Relaxed structures: ScAlSb2

In ScAlSb2, every Sb atom was replaced by P, As or Bi. Each began in the structure of ScAlSb2, and the atoms and the lattice relaxed within its symmetry.

ScAlBi2 (R3m), held on the lattice of ScAlSb2, relaxed in PBE (GPAW):
{"group": "R3m", "cell": {"a": 4.457, "c": 22.978}, "sites": [["Al", "3a", 0, 0, 0.9989], ["Bi", "3a", 0, 0, 0.372], ["Bi", "3a", 0, 0, 0.8815], ["Sc", "3a", 0, 0, 0.4976]]}
